Relaxed structures: BiBa3N

In BiBa3N, a fraction x of the Bi atoms was replaced by Ag. Every composition used one cell of 10 atoms with 2 of these sites, and the atoms and the lattice relaxed.

BiBa3N (P63/mmc), relaxed in PBEsol (VASP):
{"group": "P6_3/mmc", "cell": {"a": 7.55, "c": 6.618}, "sites": [["Ba", "6h", 0.1589, 0.3177, 0.75], ["Bi", "2c", "1/3", "2/3", 0.25], ["N", "2a", 0, 0, 0]]}

BiBa3N (P63/mmc), relaxed in r2SCAN+D3(BJ) (VASP):
{"group": "P6_3/mmc", "cell": {"a": 7.615, "c": 6.672}, "sites": [["Ba", "6h", 0.1587, 0.3174, 0.75], ["Bi", "2c", "1/3", "2/3", 0.25], ["N", "2a", 0, 0, 0]]}

BiBa3N (P63/mmc), relaxed in WC (SIESTA):
{"group": "P6_3/mmc", "cell": {"a": 7.576, "c": 6.654}, "sites": [["Ba", "6h", 0.1593, 0.3187, 0.75], ["Bi", "2c", "1/3", "2/3", 0.25], ["N", "2a", 0, 0, 0]]}

AgBiBa6N2 (P-6m2), unstable to distortion according to a learned potential, relaxed in r2SCAN+D3(BJ) (VASP):
{"group": "P-6m2", "cell": {"a": 7.604, "c": 6.634}, "sites": [["Ag", "1f", "2/3", "1/3", 0.5], ["Ba", "3j", 0.3163, 0.1582, 0], ["Ba", "3k", 0.1591, 0.3181, 0.5], ["Bi", "1c", "1/3", "2/3", 0], ["N", "2g", 0, 0, 0.247]]}

AgBiBa6N2 (P-6m2), unstable to distortion according to a learned potential, relaxed in WC (SIESTA):
{"group": "P-6m2", "cell": {"a": 7.532, "c": 6.582}, "sites": [["Ag", "1f", "2/3", "1/3", 0.5], ["Ba", "3j", 0.3194, 0.1597, 0], ["Ba", "3k", 0.1601, 0.3201, 0.5], ["Bi", "1c", "1/3", "2/3", 0], ["N", "2g", 0, 0, 0.2472]]}

AgBa3N (P63/mmc), unstable to distortion according to a learned potential, relaxed in WC (SIESTA):
{"group": "P6_3/mmc", "cell": {"a": 7.519, "c": 6.491}, "sites": [["Ag", "2c", "1/3", "2/3", 0.25], ["Ba", "6h", 0.16, 0.32, 0.75], ["N", "2a", 0, 0, 0]]}
